Crystal record: Hf2SiO (R-3m)

Hf2SiO was built from Hf2CO (R-3m; itself made from HfN by substitution) by replacing C by Si.

Method
GPAW relaxed the cell in PBEsol, with GPAW's PBE PAW data sets, plane waves to 850 eV, Gaussian smearing of 0.1 eV. A copy was also relaxed with the machine-learned potential MACE-MPA-0 and PBE (VASP).

Computing times, on virtual CPUs of a shared server
Method | k-points | One run
PBEsol (GPAW) | 13×13×13 | 3.2 min on 8 CPUs
PBE (VASP) | 13×13×13 | not given
TPSS (VASP) | 13×13×13 | not given
MACE-MPA-0 | n/a | under 1 s on 1 CPU
One run is the wall time to compute the 4-atom cell from scratch, at fixed geometry with those k-points, plus any analysis of its bands, orbitals and charges, which differs between methods.

A machine-learned potential finds that this structure, once disturbed, distorts and gains at least 246 meV per atom. The Fermi velocity is from interpolated bands, which at times puts it 10 to 20% too low.

Properties
Property | Method and value
Formation energy (eV/atom) | PBEsol gives −1.311, MACE-MPA-0 gives −1.422, PBE gives −1.240
Volume per atom (Å³) | PBEsol gives 15.03, MACE-MPA-0 gives 15.17, PBE gives 15.43
Bulk modulus (GPa) | MACE-MPA-0 gives 136
Mean Fermi velocity (10⁵ m/s) | PBEsol gives 3.7, PBE gives 3.5

It has no band gap in PBEsol, and the states at the Fermi level are mainly Hf d.

Stability
At 0 K, MACE-MPA-0 finds it unstable, with imaginary vibration in a supercell of 16 atoms (down to 124i cm⁻¹).

Structure
data_Hf2SiO
_symmetry_space_group_name_H-M 'R-3m'
_symmetry_Int_Tables_number 166
_cell_length_a 3.45
_cell_length_b 3.45
_cell_length_c 17.498
_cell_angle_alpha 90
_cell_angle_beta 90
_cell_angle_gamma 120
loop_
_atom_site_label
_atom_site_fract_x
_atom_site_fract_y
_atom_site_fract_z
Si1 0 0 0
O1 0 0 0.5
Hf1 0 0 0.2335